Relaxed structures: Ag2CuSn

In Ag2CuSn, every Ag atom was replaced by Pd, In or Au. Each began in the structure of Ag2CuSn, and the atoms and the lattice relaxed within its symmetry.

Ag2CuSn (P3m1), unstable to distortion according to a learned potential, relaxed in PBE (GPAW):
{"group": "P3m1", "cell": {"a": 3.079, "c": 9.092}, "sites": [["Ag", "1a", 0, 0, 0.7389], ["Ag", "1b", "1/3", "2/3", 0.4838], ["Cu", "1a", 0, 0, 0.2579], ["Sn", "1b", "1/3", "2/3", 0.0194]]}

Pd2CuSn (P3m1), held on the lattice of Ag2CuSn, relaxed in PBE (GPAW):
{"group": "P3m1", "cell": {"a": 3.079, "c": 9.092}, "sites": [["Cu", "1a", 0, 0, 0.2669], ["Pd", "1a", 0, 0, 0.7501], ["Pd", "1b", "1/3", "2/3", 0.4892], ["Sn", "1b", "1/3", "2/3", 0.9938]]}
